Computed properties of B2NP (P-3m1)

This crystal was derived from Al2NP (P-3m1; itself made from BN by substitution) by replacing Al by B.

We optimised the atoms and lattice with plane-wave rev-vdW-DF2 in VASP, keeping the symmetry. For comparison we relaxed it with LDA (Quantum ESPRESSO).

Computing times, on virtual CPUs of a shared server
Method | k-points | One run
rev-vdW-DF2 (VASP) | 16×16×7 | not given
LDA (Quantum ESPRESSO) | 16×16×7 | 29 s on 1 CPU
TPSS (VASP) | 16×16×7 | not given
One run is the wall time to compute the 4-atom cell from scratch, at fixed geometry with those k-points, plus any analysis of its bands, orbitals and charges, which differs between methods.

A machine-learned potential finds that this structure, once disturbed, distorts and gains at least 1182 meV per atom. The density of states is a broadened average over interpolated bands, and can be 20% or more from the value at the Fermi level itself. The formation energy's elemental references include orthorhombic P. The Fermi velocity is from interpolated bands, which at times puts it 10 to 20% too low.

data_B2NP
_symmetry_space_group_name_H-M 'P-3m1'
_symmetry_Int_Tables_number 164
_cell_length_a 2.639
_cell_length_b 2.639
_cell_length_c 5.19
_cell_angle_alpha 90
_cell_angle_beta 90
_cell_angle_gamma 120
loop_
_atom_site_label
_atom_site_fract_x
_atom_site_fract_y
_atom_site_fract_z
N1 0 0 0
B1 0.3333 0.6667 0.2016
P1 0 0 0.5

In rev-vdW-DF2 it is unstable against its elements.

Formation energy (eV/atom): rev-vdW-DF2 gives 1.094, LDA gives 0.940
Volume per atom (Å³): rev-vdW-DF2 gives 7.83, LDA gives 7.51
Density of states at E_F (states/eV per atom): rev-vdW-DF2 gives 0.29, LDA gives 0.28
Mean Fermi velocity (10⁵ m/s): rev-vdW-DF2 gives 9.6, LDA gives 9.9

It has no band gap in rev-vdW-DF2, and the states at the Fermi level are mainly P p and B p.